Relaxed structures: GaAl2BN4

In GaAl2BN4, every Ga atom was replaced by Sc, As or In. Each began in the structure of GaAl2BN4, and the atoms and the lattice relaxed within its symmetry.

GaAl2BN4 (Cm), unstable to distortion according to a learned potential, relaxed in PBE+D3(BJ) (VASP):
{"group": "Cm", "cell": {"a": 10.534, "b": 2.816, "c": 5.107, "beta": 93.33}, "sites": [["Al", "2a", 0.1693, 0, 0.1937], ["Al", "2a", 0.33, 0.5, 0.8228], ["B", "2a", 0.4153, 0, 0.3334], ["Ga", "2a", 0.0831, 0.5, 0.6757], ["N", "2a", 0.0662, 0.5, 0.2921], ["N", "2a", 0.1842, 0, 0.8315], ["N", "2a", 0.3455, 0.5, 0.2061], ["N", "2a", 0.4065, 0, 0.6447]]}

ScAl2BN4 (Cm), unstable to distortion according to a learned potential, relaxed in PBE+D3(BJ) (VASP):
{"group": "Cm", "cell": {"a": 10.74, "b": 2.904, "c": 4.663, "beta": 93.54}, "sites": [["Al", "2a", 0.1815, 0, 0.2989], ["Al", "2a", 0.2971, 0.5, 0.7702], ["B", "2a", 0.441, 0, 0.271], ["N", "2a", 0.0818, 0.5, 0.3782], ["N", "2a", 0.1873, 0, 0.8978], ["N", "2a", 0.3456, 0, 0.5009], ["N", "2a", 0.4257, 0.5, 0.0633], ["Sc", "2a", 0.04, 0.5, 0.8197]]}

InAl2BN4 (Cm), unstable to distortion according to a learned potential, relaxed in PBE+D3(BJ) (VASP):
{"group": "Cm", "cell": {"a": 11.137, "b": 2.877, "c": 5.158, "beta": 91.1}, "sites": [["Al", "2a", 0.1673, 0, 0.206], ["Al", "2a", 0.3241, 0.5, 0.8148], ["B", "2a", 0.418, 0, 0.3158], ["In", "2a", 0.071, 0.5, 0.7157], ["N", "2a", 0.0693, 0.5, 0.2872], ["N", "2a", 0.1964, 0, 0.8546], ["N", "2a", 0.3613, 0.5, 0.1883], ["N", "2a", 0.3926, 0, 0.6176]]}

ScAl2BN4 (Cm), held on the lattice of GaAl2BN4, relaxed in PBE+D3(BJ) (VASP):
{"group": "Cm", "cell": {"a": 10.534, "b": 2.816, "c": 5.107, "beta": 93.33}, "sites": [["Al", "2a", 0.1847, 0, 0.2867], ["Al", "2a", 0.2949, 0.5, 0.7673], ["B", "2a", 0.4443, 0, 0.2724], ["N", "2a", 0.0842, 0.5, 0.3879], ["N", "2a", 0.1853, 0, 0.9032], ["N", "2a", 0.3468, 0, 0.5028], ["N", "2a", 0.4234, 0.5, 0.07], ["Sc", "2a", 0.0366, 0.5, 0.8097]]}
